Relaxed structures: VCuGa2

In VCuGa2, every Ga atom was replaced by Zn, Cd, In or Sn. Each began in the structure of VCuGa2, and the atoms and the lattice relaxed within its symmetry.

VCuGa2 (P4/mmm), relaxed in PBEsol (VASP):
{"group": "P4/mmm", "cell": {"a": 3.832, "c": 3.592}, "sites": [["Cu", "1c", 0.5, 0.5, 0], ["Ga", "2e", 0, 0.5, 0.5], ["V", "1a", 0, 0, 0]]}

VCuGa2 (P4/mmm), relaxed in N12 (VASP):
{"group": "P4/mmm", "cell": {"a": 3.84, "c": 3.601}, "sites": [["Cu", "1c", 0.5, 0.5, 0], ["Ga", "2e", 0, 0.5, 0.5], ["V", "1a", 0, 0, 0]]}

VCuGa2 (P4/mmm), relaxed in optB88-vdW (SIESTA):
{"group": "P4/mmm", "cell": {"a": 3.9, "c": 3.657}, "sites": [["Cu", "1c", 0.5, 0.5, 0], ["Ga", "2e", 0, 0.5, 0.5], ["V", "1a", 0, 0, 0]]}

VCuZn2 (P4/mmm), spin-polarized, not the ground state, relaxed in N12 (VASP):
{"group": "P4/mmm", "cell": {"a": 3.784, "c": 3.693}, "sites": [["Cu", "1c", 0.5, 0.5, 0], ["V", "1a", 0, 0, 0], ["Zn", "2e", 0, 0.5, 0.5]]}

VCuZn2 (P4/mmm), spin-polarized, not the ground state, relaxed in r2SCAN (VASP) (doubtful):
{"group": "P4/mmm", "cell": {"a": 3.806, "c": 3.744}, "sites": [["Cu", "1c", 0.5, 0.5, 0], ["V", "1a", 0, 0, 0], ["Zn", "2e", 0, 0.5, 0.5]]}

VCuCd2 (P4/mmm), spin-polarized, not the ground state, relaxed in N12 (VASP):
{"group": "P4/mmm", "cell": {"a": 4.12, "c": 3.951}, "sites": [["Cd", "2e", 0, 0.5, 0.5], ["Cu", "1c", 0.5, 0.5, 0], ["V", "1a", 0, 0, 0]]}

VCuCd2 (P4/mmm), spin-polarized, not the ground state, relaxed in r2SCAN (VASP) (doubtful):
{"group": "P4/mmm", "cell": {"a": 4.061, "c": 4.194}, "sites": [["Cd", "2e", 0, 0.5, 0.5], ["Cu", "1c", 0.5, 0.5, 0], ["V", "1a", 0, 0, 0]]}

VCuIn2 (P4/mmm), relaxed in N12 (VASP):
{"group": "P4/mmm", "cell": {"a": 4.199, "c": 3.792}, "sites": [["Cu", "1c", 0.5, 0.5, 0], ["In", "2e", 0, 0.5, 0.5], ["V", "1a", 0, 0, 0]]}

VCuIn2 (P4/mmm), relaxed in r2SCAN (VASP):
{"group": "P4/mmm", "cell": {"a": 4.197, "c": 3.832}, "sites": [["Cu", "1c", 0.5, 0.5, 0], ["In", "2e", 0, 0.5, 0.5], ["V", "1a", 0, 0, 0]]}

VCuSn2 (P4/mmm), not the ground state, unstable to distortion according to a learned potential, relaxed in N12 (VASP) (doubtful):
{"group": "P4/mmm", "cell": {"a": 4.787, "c": 3.03}, "sites": [["Cu", "1c", 0.5, 0.5, 0], ["Sn", "2e", 0, 0.5, 0.5], ["V", "1a", 0, 0, 0]]}

VCuSn2 (P4/mmm), not the ground state, unstable to distortion according to a learned potential, relaxed in r2SCAN (VASP) (doubtful):
{"group": "P4/mmm", "cell": {"a": 4.837, "c": 3.018}, "sites": [["Cu", "1c", 0.5, 0.5, 0], ["Sn", "2e", 0, 0.5, 0.5], ["V", "1a", 0, 0, 0]]}

VCuSn2 (P4/mmm), not the ground state, unstable to distortion according to a learned potential, relaxed in optB88-vdW (SIESTA) (doubtful):
{"group": "P4/mmm", "cell": {"a": 4.901, "c": 3.068}, "sites": [["Cu", "1c", 0.5, 0.5, 0], ["Sn", "2e", 0, 0.5, 0.5], ["V", "1a", 0, 0, 0]]}

VCuCd2 (P4/mmm), held on the lattice of VCuGa2, spin-polarized, relaxed in PBEsol (VASP):
{"group": "P4/mmm", "cell": {"a": 3.832, "c": 3.592}, "sites": [["Cd", "2e", 0, 0.5, 0.5], ["Cu", "1c", 0.5, 0.5, 0], ["V", "1a", 0, 0, 0]]}

VCuCd2 (P4/mmm), held on the lattice of VCuGa2, spin-polarized, relaxed in N12 (VASP):
{"group": "P4/mmm", "cell": {"a": 3.84, "c": 3.601}, "sites": [["Cd", "2e", 0, 0.5, 0.5], ["Cu", "1c", 0.5, 0.5, 0], ["V", "1a", 0, 0, 0]]}

VCuCd2 (P4/mmm), held on the lattice of VCuGa2, spin-polarized, relaxed in r2SCAN (VASP) (doubtful):
{"group": "P4/mmm", "cell": {"a": 3.845, "c": 3.616}, "sites": [["Cd", "2e", 0, 0.5, 0.5], ["Cu", "1c", 0.5, 0.5, 0], ["V", "1a", 0, 0, 0]]}
